Relaxed structures: MnCoPt2

A uniaxial stress strained MnCoPt2 along [100]. Positive strain is tensile. Indices refer to the conventional cell of the ordered crystal (Pmmm). On the tetragonal axes of the simpler crystal in which Mn and Co aren't told apart, [100] is of the type <100>. The atoms and the rest of the lattice relaxed, so that the only stress is the imposed one.

MnCoPt2 (Pmmm), -1.2% uniaxial strain along [100], spin-polarized, relaxed in PBEsol (VASP):
{"group": "Pmmm", "cell": {"a": 2.668, "b": 3.683, "c": 5.39}, "sites": [["Co", "1a", 0, 0, 0], ["Mn", "1c", 0, 0, 0.5], ["Pt", "2t", 0.5, 0.5, 0.2462]]}

MnCoPt2 (Pmmm), -2.4% uniaxial strain along [100], spin-polarized, relaxed in PBEsol (VASP):
{"group": "Pmmm", "cell": {"a": 2.636, "b": 3.705, "c": 5.388}, "sites": [["Co", "1a", 0, 0, 0], ["Mn", "1c", 0, 0, 0.5], ["Pt", "2t", 0.5, 0.5, 0.2463]]}

MnCoPt2 (Pmmm), -3.6% uniaxial strain along [100], spin-polarized, relaxed in PBEsol (VASP):
{"group": "Pmmm", "cell": {"a": 2.603, "b": 3.727, "c": 5.387}, "sites": [["Co", "1a", 0, 0, 0], ["Mn", "1c", 0, 0, 0.5], ["Pt", "2t", 0.5, 0.5, 0.2463]]}

MnCoPt2 (Pmmm), -3.6% uniaxial strain along [100], other dimensions held, spin-polarized, relaxed in PBEsol (VASP):
{"group": "Pmmm", "cell": {"a": 2.603, "b": 3.66, "c": 5.392}, "sites": [["Co", "1a", 0, 0, 0], ["Mn", "1c", 0, 0, 0.5], ["Pt", "2t", 0.5, 0.5, 0.2463]]}
